MnSe2O6 (P21/c)

The starting structure is Materials Project mp-28669.

VASP relaxed the atoms and the lattice in PBE+U, with PBE PAW potentials (O, Mn_pv, Se), a 520 eV cutoff, Gaussian smearing of 0.05 eV, U = 3.9 eV on Mn d and 5×3×3 k-points along the computed cell's own vectors. r2SCAN was run once at that geometry, with no U, from the same starting spins. The spins are collinear and spin–orbit coupling is left out, so no moment has an orbital part. An atom's moment is the part within a sphere round it, so the atoms' moments needn't add up to the cell's. In a test, such moments on V to Ni lay typically 0.2 to 0.4 μB from measured ordered moments. In a test, a search of spin orders like the one below ended with antiparallel spins for three in four known antiferromagnets, and with parallel ones for seven in eight ferromagnets.

Computing times, on virtual CPUs of a shared Intel Xeon server
Method | k-points | Work | Runs | Total CPU time
PBE+U (VASP) | 5×3×3 | 1 cell of 18 atoms, relaxed | 3 | 30 min
r2SCAN (VASP) | 5×3×3 | 1 cell of 18 atoms, fixed geometry | 1 | 27 min
A total includes any relaxation, mostly from another method's geometry, and further runs for band edges, spin states, other properties or references, whose cells and meshes can differ.

The PBE+U formation energy is against the pure elements, each relaxed by the same method but with no U on Mn. It includes the fitted corrections of Wang et al. (2021) that the Materials Project uses: −0.687 eV for each O and −1.668 eV for each Mn. In a test on known compounds, such values lay typically 0.05 eV per atom from measured enthalpies, and over 0.18 in one case of ten. It doesn't show whether the crystal is stable against other compounds.

The crystal is monoclinic, P21/c (No. 14), with a = 5.159 Å, b = 6.918 Å, c = 9.004 Å, β = 124.3°. These and the sites are of the conventional cell, and the computed one has 18 atoms.

Element | Site | Position | Spin moment in PBE+U (μB) | Spin moment in r2SCAN (μB)
O | 4e | 0.1923, 0.9130, 0.2443 | −0.04 | −0.01
O | 4e | 0.2890, 0.2171, 0.0872 | −0.05 | −0.02
O | 4e | 0.7087, 0.1619, 0.0118 | −0.03 | 0.00
Mn | 2a | 0, 0, 0 | 3.15 | 2.90
Se | 4e | 0.6894, 0.1725, 0.2006 | 0.03 | 0.03

Net spin moment of the 18-atom cell: PBE+U gives 6.00 μB, r2SCAN gives 6.00 μB
Formation energy: PBE+U gives −1.432 eV/atom
Volume: PBE+U gives 14.74 Å³ per atom

In PBE+U the state given has parallel spins, and a gap at the computed k-points. Its spins started with sizes of 5 μB on Mn. The crystal was first relaxed from a start with parallel spins, and one other pattern of signs was then tried at that geometry. The first state is the one given. The other had antiparallel spins that cancel, and lay 14 meV per atom of Mn above it. An order that wasn't tried may lie lower. The relaxation kept the symmetry of the atoms and their starting spins. Any distortions of under 0.02 Å were then averaged out.